Relaxed structures from a DFT study of Cu on Si's site in Si2ON2 (Cmc21)

They can include metastable forms and reference structures, such as a clean host or a free molecule. Learned potentials proposed many of the starting structures, and made any amorphous part.

A periodic cell (CuN32O16Si31, charge -3), relaxed in r2SCAN:
80
Lattice="8.8846 -5.5009 0 -8.8846 -5.5009 0 0 -5.5009 -9.712" pbc="T T T"
Si -2.967 -12.903 -9.698
Si -1.583 -10.154 -9.691
Si 2.781 -7.443 -9.709
Si -2.851 -7.349 -9.699
O 4.494 -12.384 -9.56
Si 7.348 -10.062 -9.636
O -4.522 -12.51 -9.501
O 0.009 -9.883 -9.461
O -0.174 -14.972 -9.187
N 1.93 -11.746 -8.98
N 2.599 -9.049 -8.988
N -6.033 -8.913 -8.955
N 6.156 -8.935 -8.963
N -1.995 -11.667 -8.945
N 6.993 -11.65 -8.933
N -2.505 -8.893 -8.937
N 1.708 -6.491 -8.931
Si 1.588 -11.888 -7.305
Si -1.564 -11.824 -7.287
Si -5.945 -9.115 -7.338
Si -2.861 -9.058 -7.253
Si 2.841 -9.099 -7.288
Si 5.951 -9.056 -7.274
Si -1.557 -6.28 -7.262
Si 1.532 -6.349 -7.321
O -0.002 -12.168 -7.051
O -4.383 -9.425 -6.861
O 4.405 -9.376 -6.912
O -0.03 -6.579 -6.838
N 2.501 -13.119 -6.538
N -2.497 -13.05 -6.521
N -6.875 -10.359 -6.549
N 1.941 -10.367 -6.549
N -1.894 -10.299 -6.529
N 6.878 -10.289 -6.507
N 2.453 -7.603 -6.529
N -2.491 -7.54 -6.514
Si -1.531 -10.153 -4.851
Si -6.027 -7.482 -4.882
Si 2.877 -7.447 -4.89
Si 1.595 -4.716 -4.902
Si -1.577 -4.65 -4.854
Si 1.619 -10.215 -4.847
Si -2.869 -7.412 -4.843
Si 6.021 -7.39 -4.847
O 0.039 -9.838 -4.634
O -4.449 -7.139 -4.604
O 4.449 -7.054 -4.641
O 0.01 -4.368 -4.649
N 1.903 -11.776 -4.179
N 2.589 -8.96 -4.171
N -1.953 -11.644 -4.087
N -6.374 -8.99 -4.114
N -2.444 -8.907 -4.081
N 6.413 -8.895 -4.08
N 1.939 -6.218 -4.116
N -1.978 -6.148 -4.076
Si -7.324 -6.328 -2.459
Si -2.841 -9.083 -2.405
Si 2.839 -9.112 -2.449
Si 1.596 -6.359 -2.436
Si -1.58 -6.317 -2.406
Si 7.342 -6.313 -2.405
Si -2.878 -3.552 -2.407
Si 2.872 -3.591 -2.436
O 8.875 -6.782 -2.272
O -4.423 -9.421 -2.222
O 4.448 -9.398 -2.194
O -0.002 -6.637 -2.207
N 1.807 -10.286 -1.987
N -6.388 -7.594 -1.705
N -2.517 -7.552 -1.655
N 2.549 -7.562 -1.706
N 6.404 -7.553 -1.659
N -1.946 -4.801 -1.655
N 1.947 -4.84 -1.687
N -1.906 -10.306 -1.641
Cu -7.27 -4.745 -0.065
Si 2.946 -7.466 -0.005
Si 1.6 -4.728 -0.002

A periodic cell (CuN32O16Si31, charge -1, atomic moments summing to 1.7 μB), relaxed in r2SCAN:
80
Lattice="8.8846 -5.5009 0 -8.8846 -5.5009 0 0 -5.5009 -9.712" pbc="T T T"
Si -2.932 -12.886 -9.702
Si -1.564 -10.159 -9.695
Si -2.863 -7.395 -9.7
Si 7.269 -10.101 -9.626
O -4.494 -12.499 -9.5
O 4.455 -12.533 -9.516
O 0.019 -9.862 -9.465
O -0.191 -15.112 -9.094
N 1.936 -11.725 -8.985
N 2.545 -8.978 -8.986
N -6.22 -8.945 -8.967
N 6.197 -8.914 -8.953
N 1.821 -6.33 -8.975
N -1.967 -11.667 -8.945
N 6.922 -11.657 -8.932
N -2.483 -8.909 -8.939
Si 1.579 -11.871 -7.309
Si -1.566 -11.822 -7.278
Si -5.981 -9.115 -7.317
Si -2.855 -9.065 -7.263
Si 2.844 -9.091 -7.294
Si 5.962 -9.049 -7.26
Si -1.588 -6.293 -7.267
Si 1.538 -6.341 -7.307
O 0 -12.172 -7.05
O -4.408 -9.419 -6.972
O 4.406 -9.381 -6.953
O -0.031 -6.621 -6.967
N 2.51 -13.104 -6.552
N -6.91 -10.351 -6.552
N 1.934 -10.351 -6.561
N -2.502 -13.045 -6.513
N -1.909 -10.302 -6.519
N 6.892 -10.293 -6.511
N -2.499 -7.551 -6.511
N 2.456 -7.591 -6.541
Si 1.598 -10.21 -4.876
Si -6.008 -7.47 -4.888
Si 2.871 -7.447 -4.884
Si 1.587 -4.707 -4.887
Si -1.571 -4.649 -4.855
Si -1.544 -10.152 -4.843
Si -2.863 -7.408 -4.84
Si 6.022 -7.389 -4.838
O 0.032 -9.852 -4.606
O -4.443 -7.125 -4.6
O 4.44 -7.085 -4.628
O 0.014 -4.361 -4.645
N 1.922 -11.75 -4.17
N 2.55 -8.968 -4.15
N -1.956 -11.642 -4.071
N -6.359 -8.983 -4.125
N -2.447 -8.903 -4.077
N 6.43 -8.891 -4.084
N 1.934 -6.218 -4.12
N -1.963 -6.149 -4.084
Si 2.902 -9.111 -2.462
Si -7.284 -6.364 -2.478
Si 2.894 -3.619 -2.451
Si -2.837 -9.069 -2.405
Si 1.58 -6.364 -2.444
Si -1.575 -6.312 -2.415
Si 7.345 -6.299 -2.399
Si -2.833 -3.544 -2.414
O 0.021 -12.189 -2.224
O -4.411 -9.436 -2.204
O 4.487 -9.368 -2.195
O -0.004 -6.658 -2.194
N 1.999 -10.371 -1.836
N -6.376 -7.617 -1.711
N 2.505 -7.599 -1.703
N -2.513 -7.544 -1.656
N 6.422 -7.544 -1.652
N 1.961 -4.854 -1.691
N -1.924 -4.798 -1.658
N -1.887 -10.284 -1.627
Cu 1.414 -10.161 -0.067
Si 2.893 -7.464 -0.024
Si 1.592 -4.709 -0.016
Si 2.842 -1.935 -0.031

A periodic cell (CuN32O16Si31, charge +1, atomic moments summing to 1.6 μB), relaxed in r2SCAN:
80
Lattice="8.8846 -5.5009 0 -8.8846 -5.5009 0 0 -5.5009 -9.712" pbc="T T T"
Si -1.568 -10.168 -9.706
Si 7.253 -10.14 -9.669
Si -2.842 -7.418 -9.71
O 4.471 -12.567 -9.5
O -4.473 -12.546 -9.48
O 0.008 -9.854 -9.464
O -0.168 -15.114 -9.194
N -2.61 -14.413 -8.951
N 1.938 -11.707 -8.969
N 2.508 -8.964 -8.973
N -2.485 -8.923 -8.95
N 1.853 -6.316 -8.973
N 2.594 -14.387 -8.938
N -1.96 -11.671 -8.946
N 6.936 -11.669 -8.947
Si 1.565 -11.851 -7.29
Si -1.572 -11.826 -7.276
Si -5.978 -9.105 -7.255
Si -2.843 -9.073 -7.275
Si 2.854 -9.091 -7.284
Si 5.986 -9.059 -7.255
Si -1.596 -6.308 -7.271
Si 1.534 -6.349 -7.273
O -0.004 -12.174 -7.049
O -4.412 -9.439 -7.036
O 4.42 -9.399 -7.016
O -0.03 -6.645 -7.006
N -2.507 -13.053 -6.516
N 2.504 -13.087 -6.543
N -6.928 -10.342 -6.55
N -1.916 -10.309 -6.521
N 1.935 -10.337 -6.545
N 6.915 -10.302 -6.52
N -2.51 -7.558 -6.523
N 2.474 -7.585 -6.536
Si 1.575 -10.195 -4.871
Si -5.991 -7.451 -4.873
Si 2.87 -7.429 -4.872
Si -1.568 -4.657 -4.855
Si 1.573 -4.688 -4.872
Si -1.561 -10.159 -4.846
Si -2.858 -7.41 -4.847
Si 6.017 -7.405 -4.842
O 0.016 -9.863 -4.587
O -4.435 -7.1 -4.601
O 4.436 -7.103 -4.61
O 0.01 -4.337 -4.634
N -1.962 -11.657 -4.083
N 1.936 -11.724 -4.144
N -6.357 -8.967 -4.124
N 2.519 -8.955 -4.128
N -2.47 -8.912 -4.088
N 6.408 -8.912 -4.091
N -1.94 -6.164 -4.096
N 1.933 -6.202 -4.118
Si 2.924 -9.076 -2.466
Si -7.31 -6.393 -2.476
Si 2.898 -3.622 -2.453
Si -2.848 -9.065 -2.419
Si -1.568 -6.322 -2.425
Si 1.565 -6.348 -2.448
Si 7.317 -6.306 -2.418
Si -2.831 -3.566 -2.422
O 0.006 -12.15 -2.198
O -4.418 -9.423 -2.181
O 4.477 -9.392 -2.17
O 0 -6.668 -2.178
N 2.022 -10.377 -1.788
N -6.386 -7.609 -1.699
N 2.501 -7.59 -1.696
N 6.414 -7.558 -1.665
N -2.51 -7.548 -1.666
N -1.925 -4.811 -1.667
N 1.958 -4.845 -1.688
N -1.91 -10.296 -1.648
Si -2.897 -7.384 -0.002
Si 2.908 -7.386 -0.037
Si 1.565 -4.697 -0.021
Cu -7.429 -4.64 -0.035
Si 2.875 -1.963 -0.031

A periodic cell (CuN32O16Si31, charge -2, atomic moments summing to 0.9 μB), relaxed in r2SCAN:
80
Lattice="8.8846 -5.5009 0 -8.8846 -5.5009 0 0 -5.5009 -9.712" pbc="T T T"
Si -2.964 -12.884 -9.693
Si -1.567 -10.153 -9.689
Si -2.854 -7.371 -9.699
O 4.479 -12.448 -9.562
Si 7.292 -10.086 -9.601
O -4.523 -12.502 -9.494
O 0.02 -9.869 -9.459
O -0.204 -15.085 -9.031
N 1.933 -11.734 -8.987
N 2.584 -9.025 -8.994
N -6.161 -8.914 -8.975
N 1.729 -6.411 -8.984
N -1.987 -11.66 -8.941
N 6.947 -11.655 -8.92
N -2.492 -8.899 -8.939
N 6.175 -8.913 -8.949
Si -5.968 -9.107 -7.351
Si 1.585 -11.881 -7.313
Si -1.566 -11.817 -7.28
Si -2.858 -9.057 -7.258
Si 2.846 -9.098 -7.3
Si 5.956 -9.046 -7.255
Si -1.571 -6.285 -7.255
Si 1.531 -6.346 -7.342
O -0.002 -12.164 -7.055
O -4.399 -9.412 -6.931
O 4.407 -9.378 -6.927
O -0.029 -6.595 -6.89
N -6.888 -10.356 -6.571
N 1.938 -10.359 -6.56
N 2.503 -13.11 -6.546
N -2.497 -13.04 -6.51
N -1.902 -10.295 -6.518
N 6.882 -10.289 -6.503
N 2.457 -7.597 -6.55
N -2.49 -7.546 -6.506
Si 1.615 -10.217 -4.872
Si -6.009 -7.48 -4.89
Si 2.872 -7.451 -4.897
Si 1.602 -4.716 -4.914
Si -1.562 -4.645 -4.855
Si -1.534 -10.148 -4.843
Si -2.857 -7.406 -4.836
Si 6.028 -7.383 -4.835
O 0.025 -4.366 -4.655
O 0.043 -9.857 -4.611
O -4.439 -7.135 -4.602
O 4.445 -7.085 -4.634
N 1.933 -11.758 -4.172
N 2.562 -8.967 -4.157
N -1.958 -11.632 -4.065
N -6.356 -8.993 -4.129
N -2.43 -8.898 -4.068
N 6.452 -8.88 -4.08
N 1.94 -6.22 -4.128
N -1.965 -6.141 -4.076
Si 2.904 -9.109 -2.457
Si -7.265 -6.352 -2.47
Si 2.892 -3.619 -2.45
Si -2.831 -9.069 -2.395
Si 1.591 -6.368 -2.449
Si -1.572 -6.312 -2.407
Si 7.364 -6.29 -2.393
Si -2.82 -3.534 -2.412
O 0.033 -12.191 -2.25
O -4.405 -9.443 -2.216
O 4.502 -9.35 -2.21
O 0 -6.662 -2.205
N 2.024 -10.372 -1.85
N -6.377 -7.627 -1.71
N 2.529 -7.586 -1.712
N 1.957 -4.855 -1.696
N -1.917 -4.794 -1.654
N -1.874 -10.278 -1.615
N -2.52 -7.538 -1.648
N 6.449 -7.541 -1.647
Cu 1.379 -10.153 -0.101
Si 2.922 -7.462 -0.018
Si 1.601 -4.721 -0.014
Si 2.792 -1.942 -0.01

A periodic cell (CuN32O16Si31, atomic moments summing to 2.5 μB), relaxed in r2SCAN:
80
Lattice="8.8846 -5.5009 0 -8.8846 -5.5009 0 0 -5.5009 -9.712" pbc="T T T"
Si -1.571 -10.17 -9.706
Si 7.246 -10.132 -9.693
O -4.473 -12.53 -9.496
O 4.474 -12.515 -9.512
O 0.007 -9.855 -9.458
O -0.172 -15.079 -9.334
N -2.643 -14.431 -8.961
N -1.956 -11.681 -8.953
N 1.947 -11.705 -8.964
N 6.958 -11.67 -8.958
N 2.522 -8.96 -8.966
N -2.495 -8.922 -8.951
N 1.871 -6.294 -8.958
N -6.215 -8.911 -8.94
Si 1.577 -11.862 -7.289
Si -1.563 -11.83 -7.284
Si -5.96 -9.105 -7.271
Si -2.841 -9.072 -7.272
Si 2.848 -9.093 -7.275
Si 5.975 -9.062 -7.267
Si -1.578 -6.303 -7.281
Si 1.557 -6.34 -7.277
O 0.003 -12.189 -7.05
O -4.396 -9.43 -6.969
O 4.415 -9.402 -6.981
O -0.015 -6.628 -6.998
N -2.51 -13.053 -6.529
N 2.513 -13.092 -6.531
N -6.907 -10.34 -6.537
N -1.894 -10.307 -6.533
N 1.929 -10.343 -6.536
N 6.917 -10.299 -6.529
N -2.496 -7.552 -6.53
N 2.471 -7.589 -6.523
Si -1.553 -10.165 -4.853
Si 1.584 -10.194 -4.855
Si -6.002 -7.449 -4.862
Si -2.861 -7.413 -4.855
Si 2.871 -7.434 -4.861
Si 6.015 -7.409 -4.853
Si -1.571 -4.66 -4.861
Si 1.58 -4.692 -4.868
O 0.019 -9.853 -4.585
O -4.437 -7.107 -4.599
O 4.44 -7.092 -4.613
O 0.009 -4.35 -4.637
N -1.953 -11.667 -4.098
N 1.93 -11.725 -4.128
N -6.373 -8.961 -4.112
N 2.531 -8.955 -4.12
N -2.474 -8.92 -4.101
N 6.402 -8.917 -4.098
N -1.947 -6.167 -4.099
N 1.936 -6.202 -4.105
Si -2.862 -9.073 -2.433
Si 2.897 -9.09 -2.442
Si -7.322 -6.37 -2.448
Si 1.573 -6.352 -2.433
Si -1.57 -6.326 -2.426
Si 7.311 -6.321 -2.427
Si -2.849 -3.573 -2.425
Si 2.876 -3.608 -2.44
O -0.009 -12.183 -2.205
O -4.433 -9.414 -2.195
O 4.467 -9.402 -2.174
O -0.001 -6.666 -2.185
N 1.956 -10.35 -1.793
N -1.947 -10.315 -1.666
N -6.398 -7.605 -1.687
N -2.507 -7.561 -1.672
N 2.511 -7.584 -1.684
N 6.403 -7.568 -1.671
N -1.928 -4.815 -1.668
N 1.952 -4.843 -1.676
Si -2.905 -7.397 -0.005
Si 2.913 -7.413 -0.016
Si 1.574 -4.696 -0.005
Cu -7.4 -4.618 -0.003
Si -2.85 -1.908 -0.002
Si 2.863 -1.942 -0.02

A periodic cell (CuN64O32Si63, charge -3), relaxed in r2SCAN:
160
Lattice="-8.8846 0 9.712 8.8846 0 9.712 -8.8846 11.0019 0" pbc="T T T"
N -6.264 7.442 0.72
Si -2.935 1.921 2.423
Si -1.576 4.66 2.422
Si -6.012 7.415 2.416
Si -7.349 10.148 2.401
Si -10.45 10.203 2.434
O -4.437 7.095 2.725
O -8.919 9.894 2.848
N 1.992 0.642 3.179
N -2.01 0.691 3.195
N -2.514 3.431 3.177
N -6.943 6.166 3.173
N -6.422 8.885 3.214
Si -1.583 0.835 4.847
Si 1.579 0.797 4.82
Si -6.003 3.573 4.829
Si -7.311 6.31 4.849
Si -2.872 3.585 4.851
Si -1.566 6.331 4.854
Si -11.764 9.086 4.85
Si -6.031 9.051 4.855
O -0.001 1.132 5.083
O -4.436 3.958 5.07
O -8.885 6.646 5.097
O -4.455 9.378 5.122
N -6.312 2.061 5.532
N 2.489 2.034 5.621
N -2.492 2.084 5.617
N -6.951 4.8 5.594
N -1.938 4.823 5.611
N -6.389 7.542 5.623
N -2.486 7.574 5.619
N -10.854 10.332 5.621
N -6.951 10.296 5.62
Si -6.059 1.894 7.263
Si -2.895 1.929 7.287
Si 2.87 1.893 7.283
Si -7.299 4.64 7.28
Si -1.569 4.673 7.285
Si 1.576 4.652 7.276
Si -11.759 7.423 7.287
Si -6.023 7.401 7.291
Si -2.87 7.432 7.295
Si -10.478 10.181 7.292
Si -7.323 10.158 7.284
Si -1.557 10.177 7.306
O -4.452 1.61 7.514
O 4.446 1.578 7.525
O 0.001 4.342 7.526
O -8.89 4.353 7.505
O -4.443 7.088 7.528
O -8.902 9.85 7.535
N -7.092 0.717 7.707
N -1.958 0.689 8.049
N 1.935 0.661 8.05
N -6.342 3.445 8.005
N -2.468 3.426 8.043
N 2.48 3.398 8.037
N -10.832 6.184 8.045
N -6.962 6.172 8.03
N -1.935 6.187 8.042
N 1.955 6.153 8.023
N -11.393 8.932 8.047
N -6.395 8.918 8.041
N -2.53 8.946 8.045
Cu -7.255 0.733 9.631
Si -1.611 0.844 9.727
Si 1.556 0.809 9.721
Si -5.953 3.544 9.706
Si -2.88 3.621 9.707
Si 2.836 3.562 9.712
Si 5.948 3.572 9.72
Si -10.473 6.32 9.722
Si -7.321 6.286 9.708
Si -1.548 6.343 9.716
Si 1.596 6.303 9.702
Si -14.959 9.051 9.714
Si -11.797 9.084 9.72
Si -6.023 9.059 9.715
Si -2.862 9.103 9.726
Si 7.346 0.912 9.78
O -4.401 4.128 9.841
O 4.384 3.995 9.93
O 0.025 6.678 9.942
O -13.357 9.391 9.944
O -0.022 1.146 9.964
O -8.896 6.637 9.961
O -4.453 9.386 9.972
O -9.056 1.478 10.246
N 6.144 2.037 10.444
N 1.859 4.765 10.448
N -6.393 7.541 10.448
N 2.5 2.042 10.47
N -6.072 2.114 10.49
N -2.541 2.094 10.482
N -10.863 4.81 10.469
N -6.942 4.793 10.451
N -1.895 4.824 10.47
N -11.39 7.573 10.477
N -2.487 7.575 10.467
N -16.001 10.015 10.511
N -10.86 10.329 10.475
N -6.962 10.296 10.466
N -1.945 10.334 10.479
Si -5.971 1.893 12.101
Si -7.304 4.613 12.116
Si 1.553 4.666 12.134
Si -6.015 7.381 12.117
Si -2.867 7.434 12.137
Si -7.322 10.15 12.148
Si -10.464 10.178 12.145
Si -2.889 1.926 12.171
Si 2.833 1.905 12.16
Si -1.574 4.679 12.15
Si -11.761 7.426 12.153
O -0.012 4.344 12.43
O -8.892 4.359 12.386
O -4.436 7.072 12.362
O -8.897 9.802 12.361
O 4.392 1.596 12.475
O -4.409 1.581 12.58
N -1.906 0.695 12.893
N 1.903 0.662 12.891
N -6.406 3.396 12.919
N -2.503 3.447 12.907
N 2.489 3.438 12.867
N -6.934 6.142 12.877
N -10.825 6.182 12.893
N -1.944 6.192 12.9
N -11.392 8.941 12.907
N -6.376 8.895 12.858
N -2.516 8.943 12.89
Si -7.3 6.288 14.549
Si -6.032 9.035 14.541
Si -1.555 0.834 14.579
Si 1.589 0.796 14.607
Si -6.028 3.537 14.565
Si -2.882 3.575 14.582
Si -1.575 6.331 14.574
Si -11.761 9.089 14.584
O 0.011 1.166 14.807
O -4.456 3.885 14.835
O -8.872 6.637 14.798
O -4.458 9.377 14.798
N -7.012 10.22 15.237
N -2.485 2.074 15.337
N -6.951 4.783 15.319
N -1.964 4.828 15.333
N -6.359 7.513 15.294
N -2.488 7.58 15.328
N -10.851 10.338 15.335
Si -2.851 1.902 17.019
Si -1.58 4.665 17.008
Si -6.017 7.418 16.984
Si -7.345 10.171 16.972
O -4.439 7.069 17.219
O -8.91 9.703 17.165
N -6.385 8.911 17.72
N -1.919 0.68 17.779
N -2.527 3.437 17.759

A periodic cell (CuN64O32Si63, charge -1, atomic moments summing to 1.7 μB), relaxed in r2SCAN:
160
Lattice="-8.8846 0 9.712 8.8846 0 9.712 -8.8846 11.0019 0" pbc="T T T"
N -6.355 7.526 0.742
Si -2.933 1.93 2.448
Si -1.581 4.667 2.432
Si -6.024 7.419 2.429
Si -7.34 10.165 2.42
O -4.449 7.101 2.693
O -8.914 9.867 2.738
N -1.997 0.689 3.196
N 1.962 0.659 3.181
N -2.52 3.439 3.189
N -6.95 6.172 3.18
N -6.415 8.914 3.193
Si 1.573 0.809 4.842
Si -6.02 3.567 4.845
Si -1.582 0.834 4.854
Si -2.878 3.587 4.864
Si -7.317 6.314 4.857
Si -1.574 6.336 4.859
Si -11.764 9.082 4.863
Si -6.028 9.062 4.855
O -0.003 1.139 5.084
O -4.451 3.916 5.098
O -8.888 6.648 5.106
O -4.455 9.394 5.108
N -6.36 2.049 5.573
N 2.498 2.045 5.612
N -2.486 2.085 5.619
N -6.956 4.8 5.605
N -1.952 4.83 5.617
N -6.386 7.549 5.615
N -2.494 7.578 5.622
N -10.848 10.329 5.621
N -6.954 10.302 5.613
Si -6.004 1.897 7.262
Si -2.857 1.934 7.29
Si 2.87 1.903 7.283
Si -7.314 4.646 7.283
Si -1.574 4.682 7.289
Si 1.569 4.656 7.275
Si -11.754 7.423 7.293
Si -6.021 7.406 7.288
Si -2.872 7.433 7.295
Si -10.468 10.178 7.292
Si -7.321 10.162 7.284
Si -1.563 10.184 7.315
O -4.421 1.62 7.519
O 4.446 1.582 7.534
O -8.893 4.335 7.53
O -0.004 4.348 7.526
O -4.444 7.095 7.535
O -8.895 9.844 7.531
N -6.915 0.643 7.885
N -1.942 0.686 8.05
N 1.938 0.668 8.042
N -6.377 3.416 8.023
N 2.483 3.41 8.035
N -6.951 6.164 8.034
N -1.944 6.191 8.047
N 1.946 6.16 8.031
N -11.392 8.935 8.047
N -6.399 8.918 8.037
N -2.479 3.437 8.05
N -10.828 6.183 8.05
N -2.51 8.943 8.054
Si -1.586 0.833 9.726
Si 1.564 0.815 9.714
Cu -7.47 0.851 9.668
Si -5.994 3.554 9.705
Si -2.869 3.594 9.718
Si 2.838 3.574 9.71
Si 5.95 3.594 9.724
Si -10.469 6.326 9.725
Si -7.321 6.304 9.709
Si -1.57 6.336 9.721
Si 1.568 6.315 9.703
Si -14.914 9.061 9.696
Si -11.771 9.084 9.719
Si -6.031 9.062 9.71
Si -2.884 9.082 9.727
Si 7.256 0.88 9.793
O -4.427 3.984 9.921
O 4.388 3.99 9.942
O -13.341 9.409 9.948
O -0.008 1.149 9.965
O -8.894 6.639 9.968
O 0.003 6.674 9.954
O -4.462 9.389 9.962
O -9.091 1.372 10.328
N -6.239 2.08 10.482
N -2.514 2.077 10.483
N 2.499 2.056 10.466
N 6.177 2.062 10.465
N -10.853 4.815 10.475
N -6.949 4.798 10.455
N -1.927 4.823 10.478
N 1.887 4.796 10.459
N -6.395 7.549 10.458
N -11.392 7.575 10.478
N -2.501 7.57 10.476
N -15.903 10.19 10.471
N -10.845 10.325 10.48
N -6.959 10.303 10.463
N -1.979 10.325 10.484
Si -5.999 1.902 12.131
Si 2.836 1.914 12.148
Si -7.315 4.638 12.127
Si 1.551 4.668 12.14
Si -6.02 7.398 12.129
Si -2.876 7.428 12.148
Si -7.325 10.155 12.138
Si -2.873 1.924 12.164
Si -1.581 4.677 12.155
Si -11.763 7.428 12.154
Si -10.464 10.174 12.151
Si -1.59 10.19 12.151
O -8.895 4.348 12.388
O -0.015 4.343 12.412
O -4.446 7.079 12.38
O -8.896 9.818 12.38
O -4.426 1.592 12.472
O 4.393 1.595 12.466
N -1.926 0.686 12.907
N 1.905 0.67 12.883
N -6.393 3.413 12.906
N -2.502 3.438 12.912
N 2.48 3.432 12.885
N -10.833 6.184 12.899
N -6.945 6.157 12.881
N -1.949 6.188 12.906
N -11.395 8.94 12.91
N -6.384 8.913 12.872
N -2.515 8.936 12.903
Si -6.023 9.048 14.546
Si -1.569 0.831 14.587
Si 1.57 0.803 14.57
Si -6.021 3.556 14.568
Si -2.875 3.577 14.586
Si -7.312 6.306 14.554
Si -1.577 6.331 14.579
Si -11.762 9.09 14.587
O 0.002 1.152 14.831
O -4.45 3.892 14.83
O -8.882 6.647 14.809
O -4.456 9.392 14.813
N -2.489 2.074 15.346
N -6.951 4.799 15.316
N -1.956 4.825 15.338
N -6.371 7.534 15.305
N -2.494 7.576 15.334
N -10.846 10.334 15.35
N -6.984 10.262 15.267
Si -2.861 1.919 17.023
Si -1.58 4.669 17.011
Si -6.01 7.399 16.982
Si -7.308 10.145 16.965
O -4.437 7.073 17.235
O -8.886 9.806 17.222
N -6.381 8.9 17.728
N -1.915 0.698 17.793
N -2.523 3.442 17.769

A periodic cell (CuN64O32Si63, charge +1, atomic moments summing to 1.6 μB), relaxed in r2SCAN:
160
Lattice="-8.8846 0 9.712 8.8846 0 9.712 -8.8846 11.0019 0" pbc="T T T"
N -6.376 7.542 0.741
Si -2.913 1.927 2.444
Si -1.582 4.668 2.422
Si -6.02 7.412 2.431
Si -7.338 10.151 2.445
O -4.449 7.095 2.666
O -8.909 9.852 2.683
N -1.972 0.686 3.177
N 1.949 0.663 3.173
N -2.515 3.435 3.18
N -6.954 6.176 3.173
N -6.402 8.916 3.189
Si -1.58 0.827 4.845
Si -6.02 3.58 4.833
Si -7.323 6.323 4.848
Si -1.576 6.333 4.847
Si 1.565 0.814 4.854
Si -2.875 3.582 4.855
Si -11.759 9.079 4.852
Si -6.018 9.065 4.86
O -0.004 1.149 5.078
O -4.451 3.899 5.102
O -8.89 6.654 5.1
O -4.45 9.401 5.1
N -6.376 2.055 5.58
N -2.494 2.072 5.607
N 2.498 2.053 5.601
N -6.956 4.806 5.596
N -1.949 4.823 5.604
N -6.385 7.552 5.606
N -2.503 7.57 5.606
N -10.832 10.32 5.604
N -6.952 10.306 5.603
Si -5.971 1.933 7.241
Si -2.838 1.922 7.281
Si 2.866 1.907 7.277
Si -7.333 4.662 7.265
Si -1.568 4.682 7.273
Si 1.568 4.66 7.271
Si -11.747 7.421 7.279
Si -6.017 7.409 7.279
Si -2.875 7.421 7.278
Si -10.456 10.167 7.275
Si -7.317 10.161 7.279
Si -1.59 10.182 7.29
O -4.419 1.61 7.54
O 4.438 1.584 7.525
O -8.897 4.327 7.525
O -0.001 4.349 7.521
O -4.445 7.086 7.528
O -8.888 9.834 7.522
N -6.864 0.627 7.927
N -1.931 0.675 8.035
N 1.937 0.669 8.031
N -6.389 3.419 8.016
N -2.472 3.429 8.032
N 2.487 3.418 8.026
N -10.825 6.18 8.035
N -6.951 6.164 8.029
N -1.943 6.186 8.033
N 1.947 6.17 8.026
N -11.385 8.931 8.034
N -6.391 8.919 8.029
N -2.506 8.933 8.036
Cu -7.427 0.85 9.687
Si -1.567 0.821 9.709
Si 1.57 0.816 9.704
Si 7.238 0.85 9.74
Si -5.977 3.631 9.672
Si -2.833 3.579 9.701
Si 2.844 3.573 9.7
Si 5.966 3.6 9.704
Si -10.47 6.323 9.71
Si -7.33 6.324 9.698
Si -1.574 6.335 9.706
Si 1.557 6.312 9.694
Si -14.877 9.035 9.681
Si -11.749 9.079 9.705
Si -6.023 9.066 9.702
Si -2.883 9.072 9.709
O -4.411 3.928 9.911
O 4.402 3.954 9.945
O -0.002 6.677 9.943
O -13.331 9.418 9.935
O 0.002 1.15 9.957
O -8.896 6.639 9.96
O -4.454 9.395 9.951
O -9.067 1.39 10.187
N -6.319 2.137 10.498
N -2.493 2.068 10.461
N 2.499 2.059 10.456
N 6.246 2.067 10.459
N -10.848 4.813 10.463
N -6.94 4.807 10.457
N -1.924 4.821 10.463
N 1.903 4.805 10.454
N -11.394 7.569 10.461
N -6.391 7.551 10.452
N -2.506 7.566 10.462
N -15.877 10.191 10.464
N -10.832 10.318 10.466
N -6.952 10.305 10.454
N -1.963 10.319 10.461
Si -2.851 1.921 12.136
Si 2.847 1.915 12.133
Si -7.32 4.658 12.136
Si -1.578 4.675 12.142
Si 1.552 4.667 12.133
Si -11.759 7.423 12.137
Si -6.017 7.405 12.124
Si -2.878 7.421 12.136
Si -10.458 10.168 12.14
Si -7.322 10.158 12.127
Si -1.597 10.18 12.135
Si -5.995 1.911 12.188
O -4.427 1.567 12.37
O 4.41 1.589 12.425
O -8.892 4.337 12.369
O -0.012 4.338 12.397
O -4.448 7.077 12.374
O -8.89 9.824 12.38
N -1.929 0.682 12.894
N 1.916 0.673 12.878
N -6.393 3.421 12.902
N -2.511 3.434 12.89
N 2.489 3.432 12.878
N -10.83 6.182 12.886
N -6.949 6.167 12.88
N -1.946 6.185 12.891
N -11.395 8.935 12.892
N -6.381 8.92 12.87
N -2.515 8.933 12.889
Si -6.007 9.055 14.538
Si -1.574 0.828 14.572
Si 1.561 0.81 14.551
Si -6.019 3.571 14.576
Si -2.875 3.579 14.566
Si -7.32 6.317 14.552
Si -1.578 6.329 14.564
Si -11.761 9.08 14.567
O -0.001 1.149 14.832
O -4.449 3.896 14.813
O -8.887 6.652 14.806
O -4.448 9.403 14.813
N -2.501 2.07 15.322
N -6.951 4.81 15.312
N -1.951 4.82 15.32
N -6.374 7.547 15.3
N -2.5 7.571 15.319
N -10.84 10.324 15.328
N -6.97 10.279 15.278
Si -7.326 10.114 16.949
Si -2.878 1.926 16.994
Si -1.584 4.668 16.993
Si -6.001 7.389 16.967
O -4.435 7.085 17.236
O -8.894 9.865 17.24
N -2.527 3.44 17.749
N -6.389 8.903 17.726
N -1.944 0.692 17.763
